Relaxed structures: Ga3PAsSb

One point defect at a time was put into Ga3PAsSb: Sb vacancy; P-on-Sb antisite; Sb interstitial. The perfect cell has 30 atoms. Its lattice was held, and the atoms relaxed.

A neutral Sb vacancy in Ga3PAsSb (Imm2), 30-atom cell, relaxed in PBEsol (VASP):
29
Lattice="-4.0579 -8.1136 0 8.1159 -4.0568 0 -2.029 6.0852 8.599" pbc="T T T"
Sb -1.708 -8.18 1.379
Sb -2.35 -3.99 1.379
Sb 1.956 -4.377 1.545
Sb 6.16 -3.737 1.545
Ga -2.029 -6.085 3.006
Ga 2.044 -2.135 3.044
Ga -2.044 -1.921 3.044
Ga 2.019 -6.714 3.055
Ga 6.097 -1.4 3.055
P -0.021 -6.164 4.331
P 0 -2.028 4.344
P 0.021 2.108 4.331
P 4.043 -6.104 4.358
P 4.073 -2.01 4.358
Ga 0.027 -4.128 5.614
Ga -0.027 0.072 5.614
Ga 4.058 -4.057 5.654
Ga -3.986 -4.025 5.714
Ga 3.986 -0.032 5.714
As -1.952 -4.06 7.114
As 2.014 -4.02 7.071
As -2.014 -0.036 7.071
As 1.952 0.003 7.114
As -2.029 4.057 7.082
Ga -5.971 -2.002 8.474
Ga -1.378 -2.034 8.503
Ga 1.378 -2.023 8.503
Ga -2.145 2.002 8.474
Ga 2.029 2.028 8.526

A neutral Sb interstitial in Ga3PAsSb (Imm2), 30-atom cell, relaxed in PBEsol (VASP):
31
Lattice="-4.0579 -8.1136 0 8.1159 -4.0568 0 -2.029 6.0852 8.599" pbc="T T T"
Ga 0.111 -0.161 0.103
Sb 2.23 -8.032 1.243
Sb 2.003 -4.131 1.318
Sb 6.066 -4.162 1.503
Sb -2.01 -4.08 1.484
Sb 2.239 -0.124 1.691
Ga 6.651 -2.015 2.759
Ga 2.007 -6.105 3
Ga -1.853 -6.075 3.131
Ga 1.6 -2.303 3.072
Ga -2.23 -2.086 3.13
Sb 4.467 -1.09 3.769
P 3.921 -6.287 4.356
P 0.118 -5.73 4.377
P -0.282 -1.96 4.405
P 0.204 2.002 4.374
P 2.898 -2.511 4.994
Ga -0.007 0.02 5.648
Ga 3.907 -4.422 5.734
Ga -4.058 -4.158 5.676
Ga 0.041 -3.86 5.77
Ga 4.196 0.527 5.772
As -2.102 -0.052 6.984
As 2.108 0.068 6.971
As -2.034 -4.039 7.058
As -1.963 4.044 7.131
As 1.987 -4.238 7.29
Ga 2.238 -2.001 8.265
Ga -1.986 -2.039 8.448
Ga -2.099 1.944 8.382
Ga 2.069 2.062 8.415
